Tetragonal CsK2InBr4 from first principles

This crystal was derived from K3InBr4 (I4/mmm) by replacing 33.3% of the K by Cs in an ordered pattern.

HSE06: hybrid DFT (VASP), gave the structure
r2SCAN: meta-GGA DFT (VASP), relaxed for itself
PET-OMAD-S: machine-learned potential, relaxed for itself
r2SCAN+rVV10: meta-GGA DFT (VASP), relaxed for itself

Computing times, on virtual CPUs of a shared Intel Xeon server
Method | k-points | One run
HSE06 (VASP) | 2×2×2 | 4.2 min on 2 CPUs
r2SCAN (VASP) | 5×5×5 | 5.6 min on 2 CPUs
r2SCAN+rVV10 (VASP) | 5×5×5 | 4 min on 6 CPUs
r2SCAN-L (VASP) | 5×5×5 | 3.8 min on 2 CPUs
HSEsol (VASP) | 3×3×3 | 3.9 min on 16 CPUs
PET-OMAD-S | n/a | under 1 s on 1 CPU
One run is the wall time to compute the 8-atom cell from scratch, at fixed geometry with those k-points, plus any analysis of its bands, orbitals and charges, which differs between methods. Semilocal runs correct the energies, forces and stresses of HSE06 (VASP) and HSEsol (VASP) for a coarse k-mesh, and a single run's time leaves them out.

The formation energy's elemental references include the Br2 molecule. The HSE06 k-mesh is coarse, which can put its gap about 0.1 eV off.

{"space_group": "I4/mmm (No. 139)", "abc_angstrom": [6.9, 6.9, 13.698], "angles": [90, 90, 90], "sites": [["Cs", "2a", 0, 0, 0], ["K", "4d", 0, 0.5, 0.25], ["Br", "4c", 0, 0.5, 0], ["Br", "4e", 0, 0, 0.2615], ["In", "2b", 0, 0, 0.5]]}

Cs has 6 Br at 3.45 to 3.58 Å; K has 6 Br at 3.42 to 3.45 Å; In has 6 Br at 3.27 to 3.45 Å.

Property | HSE06 | r2SCAN | PET-OMAD-S | r2SCAN+rVV10
Band gap (eV) | 3.46 | 2.92 | n/a | 2.77
Formation energy (eV/atom) | −1.623 | −1.746 | −1.541 | −1.790
Volume per atom (Å³) | 40.76 | 39.88 | 38.04 | 38.68
Bulk modulus (GPa) | 14 | 15 | 15 | n/a
Harmonic-mean electron mass (m_e) | n/a | 0.522 | n/a | n/a
Harmonic-mean hole mass (m_e) | n/a | 0.51 | n/a | n/a
Shear modulus (GPa) | 6 | 7 | 7 | n/a

In HSE06 the gap is nearly direct; the conduction edge is mainly In p. Local-orbital LDA in the program SIESTA disagrees on the volume per atom, giving 34.98 Å³.

At 0 K, PBEsol in the program VASP finds it unstable, with imaginary vibration at the zone centre (down to 36i cm⁻¹).